Tetragonal Hf4MoGe3 from first principles

The starting structure is a calculated one from the Alexandria database (agm006094892).

Structure relaxed by r2SCAN in our DFT code. Also run on that structure: the hybrid HSE06 (our DFT code). Relaxed separately: PBEsol (our DFT code) and the machine-learned potential PET-OMAD-S.

Computing times, on virtual CPUs of a shared AMD EPYC server
Method | k-points | One run
r2SCAN (our DFT code) | 7×7×7 | 90 s on 2 CPUs
r2SCAN (VASP) | 7×7×7 | not given
PBEsol (our DFT code) | 7×7×7 | 1.8 min on 1 CPU
OFR2 (VASP) | 7×7×7 | not given
HSE06 (our DFT code) | 7×7×7 | 90 s on 16 CPUs
PET-OMAD-S | n/a | under 1 s on 1 CPU
One run is the wall time to compute the 16-atom cell from scratch, at fixed geometry with those k-points, plus any analysis of its bands, orbitals and charges, which differs between methods.

HSE06 tends to make a metal's bands too wide and its moments too large, so a GGA is often nearer to measurement. The density of states is a broadened average over interpolated bands, and can be 20% or more from the value at the Fermi level itself.

data_Hf4MoGe3
_symmetry_space_group_name_H-M 'I4/mcm'
_symmetry_Int_Tables_number 140
_cell_length_a 10.417
_cell_length_b 10.417
_cell_length_c 5.272
_cell_angle_alpha 90
_cell_angle_beta 90
_cell_angle_gamma 90
loop_
_atom_site_label
_atom_site_fract_x
_atom_site_fract_y
_atom_site_fract_z
Ge1 0 0 0.25
Ge2 0.3425 0.1575 0
Mo1 0 0.5 0.25
Hf1 0.0787 0.22 0

At 0 K, PBEsol finds no imaginary vibration at the zone centre.

Property | Method and value
Formation energy (eV/atom) | r2SCAN gives −0.641, PBEsol gives −0.666, PET-OMAD-S gives −0.653
Volume per atom (Å³) | r2SCAN gives 17.88, PBEsol gives 17.52, PET-OMAD-S gives 17.48
Bulk modulus (GPa) | PBEsol gives 161, PET-OMAD-S gives 144
Density of states within 0.4 eV of E_F (states/eV per atom) | r2SCAN gives 0.48, HSE06 gives 0.36, PBEsol gives 0.54
Shear modulus (GPa) | PBEsol gives 74, PET-OMAD-S gives 60
Debye temperature from elasticity (K) | PBEsol gives 316, PET-OMAD-S gives 286
Highest phonon at Γ (cm⁻¹) | PBEsol gives 274, PET-OMAD-S gives 271

It has no band gap in r2SCAN. It has none in HSE06 either.